Relaxed structures: Ba2MgBi2

In Ba2MgBi2, every Bi atom was replaced by P, As or Sb. Each began in the structure of Ba2MgBi2, and the atoms and the lattice relaxed within its symmetry.

Ba2MgBi2 (Cmc21), relaxed in r2SCAN+D3(BJ):
{"group": "Cmc2_1", "cell": {"a": 4.992, "b": 18.634, "c": 8.545}, "sites": [["Ba", "4a", 0, 0.0328, 0.5014], ["Ba", "4a", 0, 0.2051, 0.8275], ["Bi", "4a", 0, 0.1686, 0.2289], ["Bi", "4a", 0, 0.4372, 0.2946], ["Mg", "4a", 0, 0.4077, 0.6491]]}

Ba2MgSb2 (Cmc21), relaxed in PBEsol:
{"group": "Cmc2_1", "cell": {"a": 4.863, "b": 18.133, "c": 8.423}, "sites": [["Ba", "4a", 0, 0.035, 0.5016], ["Ba", "4a", 0, 0.2052, 0.8299], ["Mg", "4a", 0, 0.4082, 0.6479], ["Sb", "4a", 0, 0.1684, 0.2249], ["Sb", "4a", 0, 0.4387, 0.2973]]}

Ba2MgSb2 (Cmc21), relaxed in r2SCAN+D3(BJ):
{"group": "Cmc2_1", "cell": {"a": 4.897, "b": 18.311, "c": 8.479}, "sites": [["Ba", "4a", 0, 0.0353, 0.503], ["Ba", "4a", 0, 0.205, 0.828], ["Mg", "4a", 0, 0.4081, 0.6477], ["Sb", "4a", 0, 0.1673, 0.2239], ["Sb", "4a", 0, 0.4394, 0.2988]]}

Ba2MgSb2 (Cmc21), held on the lattice of Ba2MgBi2, relaxed in r2SCAN:
{"group": "Cmc2_1", "cell": {"a": 5.013, "b": 18.749, "c": 8.639}, "sites": [["Ba", "4a", 0, 0.0336, 0.5014], ["Ba", "4a", 0, 0.205, 0.8305], ["Mg", "4a", 0, 0.4083, 0.6473], ["Sb", "4a", 0, 0.1656, 0.2233], ["Sb", "4a", 0, 0.4397, 0.299]]}

Ba2MgSb2 (Cmc21), held on the lattice of Ba2MgBi2, relaxed in PBEsol:
{"group": "Cmc2_1", "cell": {"a": 4.97, "b": 18.464, "c": 8.489}, "sites": [["Ba", "4a", 0, 0.033, 0.5008], ["Ba", "4a", 0, 0.2053, 0.8299], ["Mg", "4a", 0, 0.4083, 0.6483], ["Sb", "4a", 0, 0.1669, 0.2253], ["Sb", "4a", 0, 0.4388, 0.2971]]}
